Orthorhombic Ga3Al2AsBi4 from first principles

Ga3Al2AsBi4 was modelled from Ga3Al2AsSb4 (Imm2; itself made from GaSb by substitution) by replacing Sb by Bi.

Method
We optimised the atoms and lattice with plane-wave r2SCAN in our DFT code, keeping the symmetry. For comparison we relaxed it with PBEsol (our DFT code) and the machine-learned potential PET-OMat-S.

Computing times, on virtual CPUs of a shared AMD EPYC server
Method | k-points | One run
r2SCAN (our DFT code) | 8×8×8 | 3.2 min on 2 CPUs
PBEsol (our DFT code) | 8×8×8 | 3.1 min on 1 CPU
r2SCAN+D4 (VASP) | 8×8×8 | not given
TASK (VASP) | 8×8×8 | not given
HSE06 (our DFT code) | 8×8×8 | 1.8 min on 16 CPUs
M06-SX (VASP) | 4×4×4 | not given
PET-OMat-S | n/a | under 1 s on 1 CPU
One run is the wall time to compute the 10-atom cell from scratch, at fixed geometry with those k-points, plus any analysis of its bands, orbitals and charges, which differs between methods.

The density of states is a broadened average over interpolated bands, and can be 20% or more from the value at the Fermi level itself.

Structure
The crystal is orthorhombic (Imm2). Its primitive cell in fractional coordinates:
a, b, c = 4.404, 4.394, 15.857 Å; α, β, γ = 97.96°, 82.02°, 90°
Al 0.8 0.2 0.4
Al 0.5921 0.4079 0.8159
Ga 0.0077 0.9923 0.9846
Ga 0.4044 0.5956 0.1913
Ga 0.1957 0.8043 0.6086
As 0.5505 0.9495 0.8991
Bi 0.9559 0.5441 0.0882
Bi 0.3523 0.1477 0.2955
Bi 0.7476 0.7524 0.5047
Bi 0.144 0.356 0.712

Properties
Formation energy (eV/atom): r2SCAN gives −0.079, PBEsol gives 0.021, PET-OMat-S gives 0.007
Volume per atom (Å³): r2SCAN gives 30.09, PBEsol gives 29.85, PET-OMat-S gives 31.52
Bulk modulus (GPa): PBEsol gives 46, PET-OMat-S gives 39
Density of states at E_F (states/eV per atom): r2SCAN gives 0.03, PBEsol gives 0.07
Shear modulus (GPa): PBEsol gives 23, PET-OMat-S gives 23
Debye temperature from elasticity (K): PBEsol gives 201, PET-OMat-S gives 202
Highest phonon at Γ (cm⁻¹): r2SCAN gives 316, PBEsol gives 308, PET-OMat-S gives 294

It has no band gap in r2SCAN. It has none in HSE06 either.

Stability
At 0 K, r2SCAN finds no imaginary vibration at the zone centre.